Relaxed structures: YFBr2

Sheets with different numbers of (001) layers were taken from layered YFBr2, stacked as in the bulk. Indices refer to the conventional cell of the ordered crystal (Immm). Each sheet stands free in vacuum, and its atoms and in-plane lattice relaxed.

YFBr2 (Immm), relaxed in HSE06+D3 (VASP):
{"group": "Immm", "cell": {"a": 4.112, "b": 4.312, "c": 13.354}, "sites": [["Br", "4j", 0, 0.5, 0.357], ["F", "2d", 0, 0.5, 0], ["Y", "2a", 0, 0, 0]]}

YFBr2 (Immm), relaxed in rVV10 (our DFT code):
{"group": "Immm", "cell": {"a": 4.135, "b": 4.345, "c": 12.637}, "sites": [["Br", "4j", 0, 0.5, 0.3467], ["F", "2d", 0, 0.5, 0], ["Y", "2a", 0, 0, 0]]}

A sheet of YFBr2 (Immm), 1 layer, relaxed in HSE06+D3 (VASP):
4
Lattice="4.0965 0 0 0 4.3115 0 0 0 16.8747" pbc="T T F"
Br 2.048 0 6.515
Y 0 0 8.437
F 0 2.156 8.437
Br 2.048 0 10.359

A sheet of YFBr2 (Immm), 1 layer, relaxed in rVV10 (our DFT code):
4
Lattice="4.103 0 0 0 4.3429 0 0 0 16.8747" pbc="T T F"
Br 2.052 0 6.484
Y 0 0 8.437
F 0 2.171 8.437
Br 2.052 0 10.391

A sheet of YFBr2 (Immm), 1 layer, relaxed in r2SCAN+D3(BJ) (our DFT code):
4
Lattice="4.089 0 0 0 4.3123 0 0 0 16.8747" pbc="T T F"
Br 2.044 0 6.509
Y 0 0 8.437
F 0 2.156 8.437
Br 2.044 0 10.365

A sheet of YFBr2 (Immm), 2 layers, relaxed in HSE06+D3 (VASP):
8
Lattice="4.1061 0 0 0 4.3116 0 0 0 23.192" pbc="T T F"
Br 2.053 0 6.317
Y 0 0 8.236
F 0 2.156 8.238
Br 2.053 0 10.148
Br 0 2.156 13.044
F 2.053 0 14.954
Y 2.053 2.156 14.956
Br 0 2.156 16.875

A sheet of YFBr2 (Immm), 2 layers, relaxed in rVV10 (our DFT code):
8
Lattice="4.116 0 0 0 4.3435 0 0 0 23.192" pbc="T T F"
Br 2.058 0 6.463
Y 0 0 8.412
F 0 2.172 8.419
Br 2.058 0 10.357
Br 0 2.172 12.835
F 2.058 0 14.773
Y 2.058 2.172 14.78
Br 0 2.172 16.729

A sheet of YFBr2 (Immm), 2 layers, relaxed in r2SCAN+D3(BJ) (our DFT code):
8
Lattice="4.0987 0 0 0 4.3118 0 0 0 23.192" pbc="T T F"
Br 2.049 0 6.445
Y 0 0 8.369
F 0 2.156 8.375
Br 2.049 0 10.287
Br 0 2.156 12.905
F 2.049 0 14.817
Y 2.049 2.156 14.823
Br 0 2.156 16.747

A sheet of YFBr2 (Immm), 3 layers, relaxed in HSE06+D3 (VASP):
12
Lattice="4.1044 0 0 0 4.3112 0 0 0 29.5093" pbc="T T F"
Br 2.052 0 6.083
Y 0 0 8.002
F 0 2.156 8.004
Br 2.052 0 9.917
Br 0 2.156 12.84
F 2.052 0 14.755
Y 2.052 2.156 14.755
Br 0 2.156 16.669
Br 2.052 0 19.592
Y 0 0 21.507
F 0 2.156 21.505
Br 2.052 0 23.427

A sheet of YFBr2 (Immm), 3 layers, relaxed in rVV10 (our DFT code):
12
Lattice="4.1193 0 0 0 4.3435 0 0 0 29.5093" pbc="T T F"
Br 2.06 0 6.431
Y 0 0 8.379
F 0 2.172 8.385
Br 2.06 0 10.324
Br 0 2.172 12.81
F 2.06 0 14.755
Y 2.06 2.172 14.755
Br 0 2.172 16.699
Br 2.06 0 19.185
Y 0 0 21.13
F 0 2.172 21.124
Br 2.06 0 23.078

A sheet of YFBr2 (Immm), 3 layers, relaxed in r2SCAN+D3(BJ) (our DFT code):
12
Lattice="4.1024 0 0 0 4.3123 0 0 0 29.5093" pbc="T T F"
Br 2.051 0 6.406
Y 0 0 8.328
F 0 2.156 8.335
Br 2.051 0 10.245
Br 0 2.156 12.839
F 2.051 0 14.755
Y 2.051 2.156 14.755
Br 0 2.156 16.671
Br 2.051 0 19.264
Y 0 0 21.181
F 0 2.156 21.174
Br 2.051 0 23.104

A sheet of YFBr2 (Immm), 4 layers, relaxed in HSE06+D3 (VASP):
16
Lattice="4.1046 0 0 0 4.311 0 0 0 35.8266" pbc="T T F"
Br 2.052 0 5.896
Y 0 0 7.815
F 0 2.156 7.818
Br 2.052 0 9.729
Br 0 2.156 12.642
F 2.052 0 14.558
Y 2.052 2.156 14.557
Br 0 2.156 16.47
Br 2.052 0 19.357
Y 0 0 21.27
F 0 2.156 21.269
Br 2.052 0 23.184
Br 0 2.156 26.097
F 2.052 0 28.008
Y 2.052 2.156 28.012
Br 0 2.156 29.931

A sheet of YFBr2 (Immm), 4 layers, relaxed in rVV10 (our DFT code):
16
Lattice="4.1239 0 0 0 4.3438 0 0 0 35.8266" pbc="T T F"
Br 2.062 0 6.44
Y 0 0 8.386
F 0 2.172 8.394
Br 2.062 0 10.329
Br 0 2.172 12.797
F 2.062 0 14.739
Y 2.062 2.172 14.739
Br 0 2.172 16.681
Br 2.062 0 19.145
Y 0 0 21.087
F 0 2.172 21.088
Br 2.062 0 23.029
Br 0 2.172 25.498
F 2.062 0 27.433
Y 2.062 2.172 27.44
Br 0 2.172 29.387

A sheet of YFBr2 (Immm), 4 layers, relaxed in r2SCAN+D3(BJ) (our DFT code):
16
Lattice="4.1031 0 0 0 4.3117 0 0 0 35.8266" pbc="T T F"
Br 2.052 0 6.302
Y 0 0 8.225
F 0 2.156 8.231
Br 2.052 0 10.143
Br 0 2.156 12.771
F 2.052 0 14.688
Y 2.052 2.156 14.688
Br 0 2.156 16.605
Br 2.052 0 19.221
Y 0 0 21.139
F 0 2.156 21.138
Br 2.052 0 23.056
Br 0 2.156 25.684
F 2.052 0 27.596
Y 2.052 2.156 27.601
Br 0 2.156 29.524
